Computed properties of Pb5CdSeTe5 (P3m1)

This crystal was derived from Pb5ZnSeTe5 (P3m1; itself made from PbTe by substitution) by replacing Zn by Cd.

How was it computed?
HSE06: hybrid DFT (VASP), gave the structure
r2SCAN: meta-GGA DFT (VASP), relaxed for itself
PET-OMAD-S: machine-learned potential, relaxed for itself

Computing times, on virtual CPUs of a shared Intel Xeon server
Method | k-points | One run
HSE06 (VASP) | 4×4×1 | not given
r2SCAN (VASP) | 7×7×1 | not given
TASK (GPAW) | 7×7×1 | 8.8 min on 2 CPUs
LAK (VASP) | 7×7×1 | not given
TPSSh (VASP) | 4×4×1 | not given
PET-OMAD-S | n/a | under 1 s on 1 CPU
One run is the wall time to compute the 12-atom cell from scratch, at fixed geometry with those k-points, plus any analysis of its bands, orbitals and charges, which differs between methods. Semilocal runs correct the energies, forces and stresses of HSE06 (VASP) for a coarse k-mesh, and a single run's time leaves them out.

Spin-orbit coupling is left out of the properties listed below, though the crystal holds Pb and Te. The HSE06 k-mesh is coarse, which can put its gap about 0.05 eV off.

Where are the atoms?
The crystal is trigonal (P3m1). Its primitive cell in extended XYZ format, in Å:
12
Lattice="4.5145 0 0 -2.2573 3.9097 0 0 0 22.106" pbc="T T T"
Cd 0 0 16.678
Se 2.257 1.303 18.237
Te 0 0 21.869
Te 0 2.606 3.608
Te 2.257 1.303 7.449
Te 0 0 11.292
Te 0 2.606 15.157
Pb 2.257 1.303 1.617
Pb 0 0 5.462
Pb 0 2.606 9.305
Pb 2.257 1.303 13.14
Pb 0 2.606 19.874

What is known of its stability?
At 0 K, PET-OMAD-S finds no imaginary vibration in a supercell of 48 atoms.

What does the calculation predict?
Property | Method and value
Band gap (eV) | HSE06 gives 1.11, r2SCAN gives 0.89
Formation energy (eV/atom) | HSE06 gives −0.469, r2SCAN gives −0.510, PET-OMAD-S gives −0.373
Volume per atom (Å³) | HSE06 gives 32.51, r2SCAN gives 32.74, PET-OMAD-S gives 31.41
Bulk modulus (GPa) | PET-OMAD-S gives 43

In HSE06 the gap is indirect. The tight-binding model GFN1-xTB disagrees on the bulk modulus, giving 78 GPa. PBEsol in the program VASP disagrees on the band gap, giving 0.52 eV.